Relaxed structures: Sn2SSe

A uniaxial stress strained Sn2SSe along [010]. Positive strain is tensile. The atoms and the rest of the lattice relaxed, so that the only stress is the imposed one.

Sn2SSe (Pmm2), -0.5% uniaxial strain along [010], relaxed in PBEsol (VASP):
{"group": "Pmm2", "cell": {"a": 4.136, "b": 5.826, "c": 4.174}, "sites": [["S", "1c", 0.5, 0, 0.7717], ["Se", "1b", 0, 0.5, 0.2581], ["Sn", "1a", 0, 0, 0.222], ["Sn", "1d", 0.5, 0.5, 0.7482]]}

Sn2SSe (Pmm2), -1% uniaxial strain along [010], relaxed in PBEsol (VASP):
{"group": "Pmm2", "cell": {"a": 4.138, "b": 5.797, "c": 4.175}, "sites": [["S", "1c", 0.5, 0, 0.7712], ["Se", "1b", 0, 0.5, 0.2583], ["Sn", "1a", 0, 0, 0.2223], ["Sn", "1d", 0.5, 0.5, 0.7482]]}

Sn2SSe (Pmm2), -1.5% uniaxial strain along [010], relaxed in PBEsol (VASP):
{"group": "Pmm2", "cell": {"a": 4.14, "b": 5.767, "c": 4.177}, "sites": [["S", "1c", 0.5, 0, 0.7707], ["Se", "1b", 0, 0.5, 0.2585], ["Sn", "1a", 0, 0, 0.2227], ["Sn", "1d", 0.5, 0.5, 0.7482]]}

Sn2SSe (Pmm2), -1.5% uniaxial strain along [010], other dimensions held, relaxed in PBEsol (VASP):
{"group": "Pmm2", "cell": {"a": 4.134, "b": 5.767, "c": 4.173}, "sites": [["S", "1c", 0.5, 0, 0.77], ["Se", "1b", 0, 0.5, 0.2582], ["Sn", "1a", 0, 0, 0.2235], ["Sn", "1d", 0.5, 0.5, 0.7483]]}
